Computed properties of ZnZr2PdIn (Cmmm)

This crystal was modelled from LiZr2NiIn (Cmmm; itself made from Sc2Ni2In by substitution) by replacing Li by Zn, then replacing Ni by Pd.

Method
The geometry is from PBE (VASP, 450 eV cutoff) under symmetry constraints. Single-point runs followed with SCAN (VASP).

Computing times, on virtual CPUs of a shared server
Method | k-points | One run
PBE (VASP) | 4×4×9 | 4.2 min on 1 CPU
SCAN (VASP) | 4×4×9 | 12 min on 4 CPUs
One run is the wall time to compute the 10-atom cell from scratch, at fixed geometry with those k-points, plus any analysis of its bands, orbitals and charges, which differs between methods.

A machine-learned potential finds that this structure, once disturbed, distorts and gains at least 14 meV per atom. The density of states is a broadened average over interpolated bands, and can be 20% or more from the value at the Fermi level itself.

Structure
The crystal is orthorhombic (Cmmm). Its primitive cell in fractional coordinates:
a, b, c = 7.498, 7.498, 3.481 Å; α, β, γ = 90°, 90°, 89.17°
Zn 0.1196 0.8804 0
Zn 0.8804 0.1196 0
Pd 0.6263 0.6263 0
Pd 0.3737 0.3737 0
Zr 0.3276 0.6724 0.5
Zr 0.822 0.822 0.5
Zr 0.178 0.178 0.5
Zr 0.6724 0.3276 0.5
In 0 0.5 0
In 0.5 0 0

Properties
Formation energy (eV/atom): PBE gives −0.460
Volume per atom (Å³): PBE gives 19.57
Density of states within 0.4 eV of E_F (states/eV per atom): PBE gives 0.64, SCAN gives 0.57

It has no band gap in PBE. The machine-learned potential SevenNet-l3i5 has no result, as it relaxes the crystal to another structure.